Trigonal Cd3HgSe3Te from first principles

Cd3HgSe3Te was modelled from Cd3ZnSe3Te (P3m1; itself made from CdSe by substitution) by replacing Zn by Hg.

Method
We optimised the atoms and lattice with plane-wave PBEsol in VASP, keeping the symmetry. We then ran the hybrid HSE06 (VASP) on the result. For comparison we relaxed it with the machine-learned potential PET-OMAD-S and r2SCAN (VASP).

Computing times, on virtual CPUs of a shared server
Method | k-points | Work | Runs | Total CPU time
PBEsol (VASP) | 6×6×2 | 6 cells of 8 atoms, relaxed, some with phonons, elastic constants and permittivity | 239 | 9.1 h
r2SCAN (VASP) | 6×6×2 | 6 cells of 8 atoms, relaxed, some with phonons | 144 | 23 h
HSE06 (VASP) | 4×4×1 | 6 cells of 8 atoms, fixed geometry | 7 | 52 min
PET-OMAD-S | n/a | 6 cells of 8 atoms, relaxed, some with phonons and elastic constants | 321 | 1.8 min
This crystal was computed as one of a series. A total includes any relaxation, mostly from another method's geometry, and further runs for band edges, spin states, other properties or references, whose cells and meshes can differ.

Spin-orbit coupling is left out of the properties listed below, though the crystal holds Hg and Te.

Structure
The crystal is trigonal (P3m1). Its primitive cell in fractional coordinates:
a, b, c = 4.386, 4.386, 14.328 Å; α, β, γ = 90°, 90°, 120°
Hg 0.6667 0.3333 0.4873
Se 0.6667 0.3333 0.8193
Se 0 0 0.061
Se 0.6667 0.3333 0.3026
Cd 0 0 0.7626
Cd 0 0 0.2459
Cd 0.6667 0.3333 0.0043
Te 0 0 0.5654

Hg has 1 Se at 2.65 and 3 Te at 2.77 Å.

Properties
Property | Method and value
Band gap (eV) | PBEsol gives 0.00, HSE06 gives 0.52
Formation energy (eV/atom) | PBEsol gives −0.429, PET-OMAD-S gives −0.434
Volume per atom (Å³) | PBEsol gives 29.84, PET-OMAD-S gives 29.74, r2SCAN gives 30.57
Bulk modulus (GPa) | PBEsol gives 49, PET-OMAD-S gives 48
Shear modulus (GPa) | PBEsol gives 14, PET-OMAD-S gives 14
Debye temperature from elasticity (K) | PBEsol gives 161, PET-OMAD-S gives 159

It has no band gap in PBEsol. The force field Stillinger-Weber disagrees on the Debye temperature from elasticity, giving 210 K.

Stability
At 0 K, PBEsol finds no imaginary vibration at the zone centre, though PET-OMAD-S finds a vibration that is very soft or unstable.